Relaxed structures: SeS2

The amount of I in SeS2 was varied, by putting it in place of one S atom (site 1 of 4) in cells of 36, 24 and 12 atoms. In each cell the atoms and the lattice relaxed.

SeS2 (P1), relaxed in r2SCAN+D3(BJ) (our DFT code):
6
Lattice="4.5733 -0.0099 -0.007 2.2168 5.8811 0.0199 0.1733 1.1961 6.1506" pbc="T T T"
S 1.452 2.138 2.346
Se 2.344 6.243 2.308
S 4.741 3.71 2.543
S 4.626 4.102 4.582
S 3.398 2.672 5.374
Se 2.354 6.953 6.164

SeS2 (P1), relaxed in HSE06+D3(BJ) (our DFT code):
6
Lattice="4.4949 -0.0088 -0.0076 2.18 5.7948 0.0171 0.1696 1.1762 6.0637" pbc="T T T"
S 1.442 2.103 2.307
Se 2.296 6.143 2.283
S 4.657 3.668 2.499
S 4.558 4.054 4.521
S 3.325 2.632 5.298
Se 2.313 6.833 6.068

I substituting for S (site 1 of 4) in SeS2 (P1), 6.25% I, spin-polarized, relaxed in r2SCAN+D3(BJ) (our DFT code):
24
Lattice="-2.7093 4.806 -5.7877 9.9139 -0.1118 -0.1513 -2.4424 -7.1124 -5.7842" pbc="T T T"
Se 0.384 -2.35 -11.605
Se 4.567 -2.736 -9.66
Se 0.506 -1.688 -9.356
I -3.254 -1.165 -9.179
S -0.369 2.208 -7.402
S 1.963 -4.323 -7.328
S 4.283 1.528 -7.222
S -1.887 -4.368 -7.016
S 3.401 -0.367 -6.918
S 1.302 -6.088 -6.585
S 6.312 -5.437 -6.597
S -1.794 1.077 -6.477
Se 6.7 4.392 -6.173
Se 5.034 -1.482 -5.97
Se -0.832 -0.85 -5.945
S 4.026 -4.446 -3.756
S 1.541 0.847 -3.771
Se 4.807 -0.92 -3.708
Se -0.138 -0.612 -3.718
S 2.411 -3.187 -3.6
S 6.103 0.883 -3.591
S 4.748 2.405 -3.595
S 7.468 -3.051 -3.312
S 0.664 2.639 -3.297

I substituting for S (site 1 of 4) in SeS2 (P1), 6.25% I, spin-polarized, relaxed in rVV10 (our DFT code):
24
Lattice="-2.6838 4.8102 -5.8622 9.7552 -0.1111 -0.1221 -2.4192 -7.0021 -5.7619" pbc="T T T"
Se 4.54 -2.585 -9.709
Se 0.476 -1.729 -9.357
I -3.17 -0.817 -9.286
S -1.852 -4.266 -9.146
S -0.356 2.243 -7.376
S 1.868 -4.279 -7.266
S 4.187 1.641 -7.207
S -1.984 -4.129 -7.048
S 3.257 -0.278 -6.98
S 1.219 -6.111 -6.636
S 6.067 -5.263 -6.584
S -1.808 1.155 -6.395
Se 4.895 -1.494 -6.072
Se -0.892 -0.864 -5.924
Se 2.772 4.612 -5.902
S 1.578 0.977 -3.841
S 3.986 -4.45 -3.719
Se 4.65 -0.966 -3.747
Se -0.039 -0.625 -3.686
S 4.826 2.408 -3.596
S 2.344 -3.179 -3.545
S 6.094 0.784 -3.535
S 7.373 -2.901 -3.252
Se 9.247 -0.379 -0.423

I substituting for S (site 1 of 4) in SeS2 (P1), 6.25% I, spin-polarized, relaxed in HSE06+D3(BJ) (our DFT code):
24
Lattice="-2.6444 4.7351 -5.677 9.6938 -0.1163 -0.1618 -2.376 -7.0099 -5.6793" pbc="T T T"
Se 4.513 -2.673 -9.471
Se 0.506 -1.712 -9.167
I -3.167 -1.034 -9.029
S -0.293 2.157 -7.26
S 1.954 -4.303 -7.186
S 4.191 1.518 -7.046
S -1.875 -4.251 -6.906
S 3.294 -0.345 -6.802
S 1.265 -6.075 -6.495
S 6.131 -5.361 -6.497
S -1.728 1.074 -6.314
Se 4.91 -1.496 -5.89
Se -0.807 -0.861 -5.821
Se 2.76 4.609 -5.714
S 3.956 -4.422 -3.732
S 1.531 0.909 -3.748
S 2.349 -3.172 -3.554
Se 4.672 -0.936 -3.647
Se -0.07 -0.603 -3.621
S 6.016 0.81 -3.513
S 4.692 2.35 -3.531
S 0.583 2.654 -3.274
S 7.291 -2.957 -3.245
Se 9.212 -0.403 -0.408

I substituting for S (site 1 of 4) in SeS2 (P1), 6.25% I, spin-polarized, relaxed in LDA (SIESTA):
24
Lattice="-2.465 4.6804 -5.5035 9.155 -0.1642 -0.253 -2.1496 -6.7993 -5.4285" pbc="T T T"
Se 4.52 -2.608 -9.076
Se 0.633 -1.744 -8.764
S -1.616 -4.099 -8.685
I -2.735 -0.569 -8.743
S 1.869 -4.239 -6.893
S 4.026 1.561 -6.882
S -0.087 2.2 -6.92
S 2.991 -0.267 -6.737
S -1.718 -3.95 -6.594
S 5.764 -5.176 -6.275
Se 4.55 -1.64 -5.905
S -1.617 1.351 -5.874
Se -0.994 -0.805 -5.56
Se 2.701 4.292 -5.622
S 3.819 -4.318 -3.718
S 1.615 0.997 -3.696
Se 4.34 -1.007 -3.585
S 2.181 -3.082 -3.458
S 4.639 2.328 -3.534
Se 0.054 -0.677 -3.368
S 5.872 0.682 -3.447
S 6.991 -2.83 -3.31
S 3.358 0.69 -0.994
Se 8.724 -0.481 -0.517

I substituting for S (site 1 of 4) in SeS2 (P1), 12.5% I, relaxed in r2SCAN+D3(BJ) (our DFT code) (doubtful: the cells may differ in a second way, such as a distortion that only some of them made, so their differences needn't come from the stated change):
12
Lattice="-2.4497 5.5965 -0.2394 -5.3951 0.5014 5.5959 5.5217 1.0986 5.2472" pbc="T T T"
Se -2.655 5.437 1.619
S 0.797 3.707 2.083
S 0.424 3.789 4.036
S -5.29 3.637 4.42
S -1.107 2.505 4.54
S 3.906 3.294 4.663
Se -2.47 6.242 4.869
Se 4.446 1.161 4.981
Se -2.184 6.555 7.187
I -3.269 1.433 7.286
S 1.703 2.648 7.552
S 0.513 4.329 7.66

I substituting for S (site 1 of 4) in SeS2 (P1), 12.5% I, relaxed in rVV10 (our DFT code) (doubtful: the cells may differ in a second way, such as a distortion that only some of them made, so their differences needn't come from the stated change):
12
Lattice="-2.4527 5.6342 -0.3262 -5.3114 0.4544 5.5221 5.5088 1.016 5.2461" pbc="T T T"
Se -2.704 5.342 1.477
S 0.821 3.732 2.052
S 0.37 3.809 4.022
S -5.23 3.677 4.387
S -1.113 2.413 4.486
S 3.835 3.291 4.682
Se -2.357 6.177 4.67
Se 4.345 1.09 4.899
I -3.188 1.37 7.144
Se -2.073 6.46 7.053
S 1.824 2.568 7.522
S 0.589 4.264 7.589

I substituting for S (site 1 of 4) in SeS2 (P1), 12.5% I, relaxed in HSE06+D3(BJ) (our DFT code) (doubtful: the cells may differ in a second way, such as a distortion that only some of them made, so their differences needn't come from the stated change):
12
Lattice="-2.3715 5.4449 -0.1732 -5.3136 0.5094 5.4798 5.4208 1.1584 5.1176" pbc="T T T"
Se -2.549 5.28 1.715
S 0.792 3.672 1.996
S 0.42 3.754 3.955
S -1.12 2.502 4.43
S -5.159 3.573 4.352
S 3.847 3.298 4.563
Se -2.438 6.091 4.828
Se 4.371 1.189 4.878
Se -2.137 6.427 7.126
I -3.229 1.504 7.154
S 1.7 2.626 7.397
S 0.534 4.311 7.482

I substituting for S (site 1 of 4) in SeS2 (P1), 12.5% I, relaxed in LDA (CP2K):
12
Lattice="-2.3345 5.3944 -0.2048 -5.1659 0.4929 5.2636 5.3048 1.0975 4.9509" pbc="T T T"
Se -2.628 4.99 1.628
S 0.411 3.74 3.828
S -1.108 2.438 4.24
S -4.997 3.577 4.263
S 3.721 3.286 4.473
Se -2.372 5.927 4.536
Se 4.124 1.104 4.645
I -3.158 1.53 6.838
Se -2.022 6.282 6.88
S 1.796 2.552 7.124
S -4.321 4.244 7.128
S 0.608 4.248 7.188
